Relaxed structures: Cd3Hg4Se2Te5

In Cd3Hg4Se2Te5, every Cd atom was replaced by Mg or Pb. Each began in the structure of Cd3Hg4Se2Te5, and the atoms and the lattice relaxed within its symmetry.

Cd3Hg4Se2Te5 (R3m), relaxed in r2SCAN (VASP):
{"group": "R3m", "cell": {"a": 4.566, "c": 78.104}, "sites": [["Cd", "3a", 0, 0, 0.1438], ["Cd", "3a", 0, 0, 0.7177], ["Cd", "3a", 0, 0, 0.854], ["Hg", "3a", 0, 0, 0.0015], ["Hg", "3a", 0, 0, 0.2856], ["Hg", "3a", 0, 0, 0.428], ["Hg", "3a", 0, 0, 0.5697], ["Se", "3a", 0, 0, 0.3935], ["Se", "3a", 0, 0, 0.8198], ["Te", "3a", 0, 0, 0.1074], ["Te", "3a", 0, 0, 0.2493], ["Te", "3a", 0, 0, 0.5333], ["Te", "3a", 0, 0, 0.6811], ["Te", "3a", 0, 0, 0.9653]]}

Cd3Hg4Se2Te5 (R3m), relaxed in PBEsol (VASP):
{"group": "R3m", "cell": {"a": 4.526, "c": 77.408}, "sites": [["Cd", "3a", 0, 0, 0.146], ["Cd", "3a", 0, 0, 0.2823], ["Cd", "3a", 0, 0, 0.8562], ["Hg", "3a", 0, 0, 0.4303], ["Hg", "3a", 0, 0, 0.572], ["Hg", "3a", 0, 0, 0.7144], ["Hg", "3a", 0, 0, 0.9985], ["Se", "3a", 0, 0, 0.1802], ["Se", "3a", 0, 0, 0.6065], ["Te", "3a", 0, 0, 0.0347], ["Te", "3a", 0, 0, 0.3189], ["Te", "3a", 0, 0, 0.4666], ["Te", "3a", 0, 0, 0.7506], ["Te", "3a", 0, 0, 0.8926]]}

Mg3Hg4Se2Te5 (R3m), relaxed in r2SCAN (VASP):
{"group": "R3m", "cell": {"a": 4.525, "c": 77.2}, "sites": [["Hg", "3a", 0, 0, 0.4314], ["Hg", "3a", 0, 0, 0.5719], ["Hg", "3a", 0, 0, 0.7145], ["Hg", "3a", 0, 0, 0.9977], ["Mg", "3a", 0, 0, 0.1471], ["Mg", "3a", 0, 0, 0.2812], ["Mg", "3a", 0, 0, 0.8555], ["Se", "3a", 0, 0, 0.1805], ["Se", "3a", 0, 0, 0.6069], ["Te", "3a", 0, 0, 0.0344], ["Te", "3a", 0, 0, 0.3176], ["Te", "3a", 0, 0, 0.4683], ["Te", "3a", 0, 0, 0.7512], ["Te", "3a", 0, 0, 0.8918]]}

Mg3Hg4Se2Te5 (R3m), relaxed in PBEsol (VASP):
{"group": "R3m", "cell": {"a": 4.505, "c": 76.475}, "sites": [["Hg", "3a", 0, 0, 0.0023], ["Hg", "3a", 0, 0, 0.2857], ["Hg", "3a", 0, 0, 0.428], ["Hg", "3a", 0, 0, 0.5689], ["Mg", "3a", 0, 0, 0.1445], ["Mg", "3a", 0, 0, 0.7189], ["Mg", "3a", 0, 0, 0.853], ["Se", "3a", 0, 0, 0.393], ["Se", "3a", 0, 0, 0.8192], ["Te", "3a", 0, 0, 0.1079], ["Te", "3a", 0, 0, 0.2489], ["Te", "3a", 0, 0, 0.532], ["Te", "3a", 0, 0, 0.6822], ["Te", "3a", 0, 0, 0.9656]]}

Pb3Hg4Se2Te5 (R3m), unstable to distortion according to a learned potential, relaxed in PBEsol (VASP):
{"group": "R3m", "cell": {"a": 4.614, "c": 85.07}, "sites": [["Hg", "3a", 0, 0, 0.2867], ["Hg", "3a", 0, 0, 0.4253], ["Hg", "3a", 0, 0, 0.5761], ["Hg", "3a", 0, 0, 0.9974], ["Pb", "3a", 0, 0, 0.141], ["Pb", "3a", 0, 0, 0.7134], ["Pb", "3a", 0, 0, 0.8578], ["Se", "3a", 0, 0, 0.3934], ["Se", "3a", 0, 0, 0.8218], ["Te", "3a", 0, 0, 0.1026], ["Te", "3a", 0, 0, 0.2531], ["Te", "3a", 0, 0, 0.5423], ["Te", "3a", 0, 0, 0.675], ["Te", "3a", 0, 0, 0.9639]]}

Mg3Hg4Se2Te5 (R3m), held on the lattice of Cd3Hg4Se2Te5, relaxed in r2SCAN (VASP):
{"group": "R3m", "cell": {"a": 4.566, "c": 78.105}, "sites": [["Hg", "3a", 0, 0, 0.0021], ["Hg", "3a", 0, 0, 0.2855], ["Hg", "3a", 0, 0, 0.4281], ["Hg", "3a", 0, 0, 0.5687], ["Mg", "3a", 0, 0, 0.1444], ["Mg", "3a", 0, 0, 0.7186], ["Mg", "3a", 0, 0, 0.853], ["Se", "3a", 0, 0, 0.3932], ["Se", "3a", 0, 0, 0.8197], ["Te", "3a", 0, 0, 0.1081], ["Te", "3a", 0, 0, 0.2488], ["Te", "3a", 0, 0, 0.5319], ["Te", "3a", 0, 0, 0.6822], ["Te", "3a", 0, 0, 0.9655]]}

Mg3Hg4Se2Te5 (R3m), held on the lattice of Cd3Hg4Se2Te5, relaxed in PBEsol (VASP):
{"group": "R3m", "cell": {"a": 4.526, "c": 77.408}, "sites": [["Hg", "3a", 0, 0, 0.0021], ["Hg", "3a", 0, 0, 0.2856], ["Hg", "3a", 0, 0, 0.4279], ["Hg", "3a", 0, 0, 0.569], ["Mg", "3a", 0, 0, 0.1443], ["Mg", "3a", 0, 0, 0.7186], ["Mg", "3a", 0, 0, 0.8531], ["Se", "3a", 0, 0, 0.3931], ["Se", "3a", 0, 0, 0.8195], ["Te", "3a", 0, 0, 0.1079], ["Te", "3a", 0, 0, 0.249], ["Te", "3a", 0, 0, 0.5323], ["Te", "3a", 0, 0, 0.682], ["Te", "3a", 0, 0, 0.9655]]}
